Tetragonal Ti4RuZn from first principles

Ti4RuZn was derived from Ti4RuPd (P4/mmm) by replacing Pd by Zn.

How was it computed?
We optimised the atoms and lattice with plane-wave r2SCAN in VASP, keeping the symmetry. For comparison we relaxed it with PBEsol (VASP), the machine-learned potential MACE-MPA-0 and optPBE-vdW (VASP).

Computing times, on virtual CPUs of a shared Intel Xeon server
Method | k-points | One run
r2SCAN (VASP) | 13×13×4 | 5.1 min on 2 CPUs
PBEsol (VASP) | 13×13×4 | 2.3 min on 1 CPU
optPBE-vdW (VASP) | 13×13×4 | 2.5 min on 1 CPU
MACE-MPA-0 | n/a | under 1 s on 1 CPU
One run is the wall time to compute the 6-atom cell from scratch, at fixed geometry with those k-points, plus any analysis of its bands, orbitals and charges, which differs between methods.

optPBE-vdW is a nonlocal van der Waals functional whose exchange was fitted to molecular dimers. The density of states is a broadened average over interpolated bands, and can be 20% or more from the value at the Fermi level itself.

Where are the atoms?
data_Ti4RuZn
_symmetry_space_group_name_H-M 'P4/mmm'
_symmetry_Int_Tables_number 123
_cell_length_a 3.05
_cell_length_b 3.05
_cell_length_c 10.113
_cell_angle_alpha 90
_cell_angle_beta 90
_cell_angle_gamma 90
loop_
_atom_site_label
_atom_site_fract_x
_atom_site_fract_y
_atom_site_fract_z
Ti1 0 0 0.3304
Ti2 0.5 0.5 0.1516
Ru1 0 0 0
Zn1 0.5 0.5 0.5

What is known of its stability?
At 0 K, MACE-MPA-0 finds no imaginary vibration in a supercell of 24 atoms.

What does the calculation predict?
Property | Method and value
Formation energy (eV/atom) | r2SCAN gives −0.384, PBEsol gives −0.344, MACE-MPA-0 gives −0.333, optPBE-vdW gives −0.346
Volume per atom (Å³) | r2SCAN gives 15.68, PBEsol gives 15.23, MACE-MPA-0 gives 15.87, optPBE-vdW gives 15.92
Bulk modulus (GPa) | MACE-MPA-0 gives 139
Density of states at E_F (states/eV per atom) | r2SCAN gives 0.64, PBEsol gives 0.71, optPBE-vdW gives 0.72

It has no band gap in r2SCAN, and the states at the Fermi level are mainly Ti d.